Crystal record: Mg4Cu3O7 (R-3m)

This crystal was modelled from Mg4Zn3O7 (R-3m; itself made from MgO by substitution) by replacing Zn by Cu.

Method
r2SCAN: meta-GGA DFT (our DFT code), gave the structure
PBE: plane-wave DFT (VASP), relaxed for itself
SevenNet-l3i5: machine-learned potential, relaxed for itself

Computing times, on virtual CPUs of a shared Intel Xeon (Granite Rapids) server
Method | k-points | One run
r2SCAN (our DFT code) | 12×12×12 | 3.3 min on 4 CPUs
r2SCAN (VASP) | 12×12×12 | not given
PBE (VASP) | 12×12×12 | not given
r2SCAN (our DFT code, second run) | 12×12×12 | 4.2 min on 2 CPUs
SevenNet-l3i5 | n/a | under 1 s on 1 CPU
One run is the wall time to compute the 14-atom cell from scratch, at fixed geometry with those k-points, plus any analysis of its bands, orbitals and charges, which differs between methods.

A machine-learned potential finds that this structure, once disturbed, distorts and gains at least 40 meV per atom. The density of states is a broadened average over interpolated bands, and can be 20% or more from the value at the Fermi level itself.

Structure
The crystal is trigonal (R-3m). Its primitive cell in fractional coordinates:
a, b, c = 2.973, 2.973, 17.018 Å; α, β, γ = 90°, 95.01°, 120°
O 0.7125 0.3563 0.0688
O 0.2875 0.6437 0.9312
O 0.8565 0.9282 0.7847
O 0.4289 0.2144 0.6433
O 0 0.5 0.5
O 0.5711 0.7856 0.3567
O 0.1435 0.0718 0.2153
Mg 0.1435 0.5717 0.7152
Mg 0.7145 0.8572 0.5717
Mg 0.2855 0.1428 0.4283
Mg 0.8565 0.4283 0.2848
Cu 0.4286 0.7143 0.1429
Cu 0 0 0
Cu 0.5714 0.2857 0.8571

Properties
Property | Method and value
Formation energy (eV/atom) | r2SCAN gives −1.914, PBE gives −1.722, SevenNet-l3i5 gives −1.694
Volume per atom (Å³) | r2SCAN gives 9.26, PBE gives 9.59, SevenNet-l3i5 gives 9.58
Density of states within 0.4 eV of E_F (states/eV per atom) | r2SCAN gives 0.42, PBE gives 0.44

It has no band gap in r2SCAN, and the states at the Fermi level are mainly Cu d and O p.

Stability
At 0 K, SevenNet-l3i5 finds it unstable, with imaginary vibration at the zone centre (down to 207i cm⁻¹).